Computed properties of Zr2VGe6 (C222)

Zr2VGe6 was modelled from Zr2MoGe6 (C222) by replacing Mo by V.

We optimised the atoms and lattice with plane-wave r2SCAN in our DFT code, keeping the symmetry. For comparison we relaxed it with the hybrid HSE06 (our DFT code), PBEsol (our DFT code) and the machine-learned potential PET-OMat-S.

Computing times, on virtual CPUs of a shared AMD EPYC server
Method | k-points | One run
r2SCAN (our DFT code) | 8×8×5 | 91 s on 1 CPU
PBEsol (our DFT code) | 8×8×5 | 64 s on 1 CPU
r2SCAN+SOC (our DFT code) | 8×8×5 | 2.5 min on 2 CPUs
HSE06 (our DFT code) | 8×8×5 | 1.8 min on 8 CPUs
HSEsol (our DFT code) | 8×8×5 | 74 s on 8 CPUs
PET-OMat-S | n/a | under 1 s on 1 CPU
PBEsol+DMFT (w2dynamics) | 8×8×6 | not given
One run is the wall time to compute the 9-atom cell from scratch, at fixed geometry with those k-points, plus any analysis of its bands, orbitals and charges, which differs between methods. DMFT's k-points and times are for primitive cells, which can have fewer atoms, and one run covers its bands and all the iterations of its loop.

HSE06 tends to make a metal's bands too wide and its moments too large, so a GGA is often nearer to measurement. The density of states is a broadened average over interpolated bands, and can be 20% or more from the value at the Fermi level itself.

Property | Method and value
Formation energy (eV/atom) | r2SCAN gives −0.358, HSE06 gives −0.407, PBEsol gives −0.481, PET-OMat-S gives −0.388
Volume per atom (Å³) | r2SCAN gives 16.92, HSE06 gives 16.71, PBEsol gives 16.54, PET-OMat-S gives 17.24
Bulk modulus (GPa) | r2SCAN gives 126, PBEsol gives 130, PET-OMat-S gives 117
Density of states at E_F (states/eV per atom) | r2SCAN gives 0.35, HSE06 gives 0.29, PBEsol gives 0.37
Shear modulus (GPa) | r2SCAN gives 93, PBEsol gives 95, PET-OMat-S gives 73
Debye temperature from elasticity (K) | r2SCAN gives 456, PBEsol gives 460, PET-OMat-S gives 408
Highest phonon at Γ (cm⁻¹) | PBEsol gives 261, PET-OMat-S gives 253

It has no band gap in r2SCAN, and the states at the Fermi level are mainly V d, Zr d and Ge p. It has none in HSE06 or HSEsol either. Local-orbital BLYP in the program SIESTA disagrees on the formation energy, giving −0.145 eV/atom. Dynamical mean-field theory (PBEsol+DMFT in w2dynamics; U = 4.9 eV and J = 0.64 eV on V d) describes the paramagnet at 600 K. Such results depend on U and J. The paramagnet is a Fermi liquid. It has a mass enhancement of 1.1 and no large unscreened d moment.

At 0 K, PBEsol finds no imaginary vibration at the zone centre.

The crystal is orthorhombic, C222 (No. 21), with a = 5.019 Å, b = 8.793 Å, c = 6.901 Å. Its sites are Ge 4g (0, 0.333, 0), 8l (0.253, 0.079, 0.322); Zr 4k (1/4, 1/4, 0.664); V 2a (0, 0, 0).